Relaxed structures: RbInBiH

In RbInBiH, a fraction x of the In atoms was replaced by Al. Every composition used one cell of 16 atoms with 4 of these sites, and the atoms and the lattice relaxed.

RbInBiH (P3m1), relaxed in HSE06 (VASP):
{"group": "P3m1", "cell": {"a": 4.733, "c": 6.531}, "sites": [["Bi", "1a", 0, 0, 0.5661], ["H", "1c", "2/3", "1/3", 0.1245], ["In", "1c", "2/3", "1/3", 0.4051], ["Rb", "1b", "1/3", "2/3", 0.9871]]}

RbInBiH (P3m1), relaxed in r2SCAN (VASP):
{"group": "P3m1", "cell": {"a": 4.751, "c": 6.381}, "sites": [["Bi", "1a", 0, 0, 0.5696], ["H", "1c", "2/3", "1/3", 0.1183], ["In", "1c", "2/3", "1/3", 0.4049], ["Rb", "1b", "1/3", "2/3", 0.9899]]}

Rb4AlIn3Bi4H4 (P3m1), relaxed in PBEsol (VASP):
{"group": "P3m1", "cell": {"a": 9.315, "c": 6.276}, "sites": [["Al", "1a", 0, 0, 0.3974], ["Bi", "1c", "2/3", "1/3", 0.5755], ["Bi", "3d", 0.1593, 0.3187, 0.5661], ["H", "1a", 0, 0, 0.1322], ["H", "3d", 0.0029, 0.5015, 0.114], ["In", "3d", 0.0016, 0.5008, 0.4059], ["Rb", "1b", "1/3", "2/3", 0.9683], ["Rb", "3d", 0.3314, 0.1657, 0]]}

Rb4AlIn3Bi4H4 (P3m1), relaxed in r2SCAN (VASP):
{"group": "P3m1", "cell": {"a": 9.383, "c": 6.384}, "sites": [["Al", "1a", 0, 0, 0.3995], ["Bi", "1c", "2/3", "1/3", 0.5723], ["Bi", "3d", 0.1594, 0.3189, 0.5624], ["H", "1a", 0, 0, 0.1413], ["H", "3d", 0.0027, 0.5013, 0.1191], ["In", "3d", 0.0012, 0.5006, 0.4057], ["Rb", "1b", "1/3", "2/3", 0.9663], ["Rb", "3d", 0.3309, 0.1655, 0.9967]]}

Rb2AlInBi2H2 (Pm), relaxed in HSE06 (VASP):
{"group": "Pm", "cell": {"a": 6.48, "b": 4.619, "c": 8.008, "beta": 90.01}, "sites": [["Al", "1b", 0.5998, 0.5, 0.1674], ["Bi", "1a", 0.4466, 0, 0.3189], ["Bi", "1b", 0.438, 0.5, 0.8477], ["H", "1a", 0.8767, 0, 0.6643], ["H", "1b", 0.8546, 0.5, 0.1695], ["In", "1a", 0.5935, 0, 0.6651], ["Rb", "1a", 0.998, 0, 0.0026], ["Rb", "1b", 0.0272, 0.5, 0.498]]}

Rb2AlInBi2H2 (Pm), relaxed in PBEsol (VASP):
{"group": "Pm", "cell": {"a": 6.275, "b": 4.604, "c": 7.975, "beta": 90.01}, "sites": [["Al", "1b", 0.6007, 0.5, 0.1675], ["Bi", "1a", 0.4415, 0, 0.319], ["Bi", "1b", 0.4313, 0.5, 0.8474], ["H", "1a", 0.8855, 0, 0.6649], ["H", "1b", 0.866, 0.5, 0.1689], ["In", "1a", 0.5933, 0, 0.6652], ["Rb", "1a", 0.9939, 0, 0.0024], ["Rb", "1b", 0.0221, 0.5, 0.4979]]}

Rb2AlInBi2H2 (Pm), relaxed in r2SCAN (VASP):
{"group": "Pm", "cell": {"a": 6.376, "b": 4.633, "c": 8.034, "beta": 90.05}, "sites": [["Al", "1b", 0.599, 0.5, 0.167], ["Bi", "1a", 0.4452, 0, 0.3193], ["Bi", "1b", 0.4349, 0.5, 0.8472], ["H", "1a", 0.8813, 0, 0.6652], ["H", "1b", 0.8576, 0.5, 0.1686], ["In", "1a", 0.5941, 0, 0.6655], ["Rb", "1a", 0.9977, 0, 0.003], ["Rb", "1b", 0.0246, 0.5, 0.4975]]}

Rb4Al3InBi4H4 (P3m1), relaxed in PBEsol (VASP):
{"group": "P3m1", "cell": {"a": 9.106, "c": 6.265}, "sites": [["Al", "3d", 0.3326, 0.1663, 0.5994], ["Bi", "1a", 0, 0, 0.4487], ["Bi", "3d", 0.5069, 0.0139, 0.4388], ["H", "1b", "1/3", "2/3", 0.8856], ["H", "3d", 0.3318, 0.1659, 0.8652], ["In", "1b", "1/3", "2/3", 0.5929], ["Rb", "1c", "2/3", "1/3", 0.9887], ["Rb", "3d", 0.1655, 0.3309, 0.0143]]}

Rb4Al3InBi4H4 (P3m1), relaxed in r2SCAN (VASP):
{"group": "P3m1", "cell": {"a": 9.162, "c": 6.361}, "sites": [["Al", "3d", 0.333, 0.1665, 0.5987], ["Bi", "1a", 0, 0, 0.4528], ["Bi", "3d", 0.5069, 0.0138, 0.4424], ["H", "1b", "1/3", "2/3", 0.8816], ["H", "3d", 0.3322, 0.1661, 0.8578], ["In", "1b", "1/3", "2/3", 0.5936], ["Rb", "1c", "2/3", "1/3", 0.9928], ["Rb", "3d", 0.1653, 0.3306, 0.0172]]}

RbAlBiH (P3m1), relaxed in HSE06 (VASP):
{"group": "P3m1", "cell": {"a": 4.516, "c": 6.42}, "sites": [["Al", "1c", "2/3", "1/3", 0.4014], ["Bi", "1b", "1/3", "2/3", 0.5486], ["H", "1c", "2/3", "1/3", 0.144], ["Rb", "1a", 0, 0, 0.9889]]}
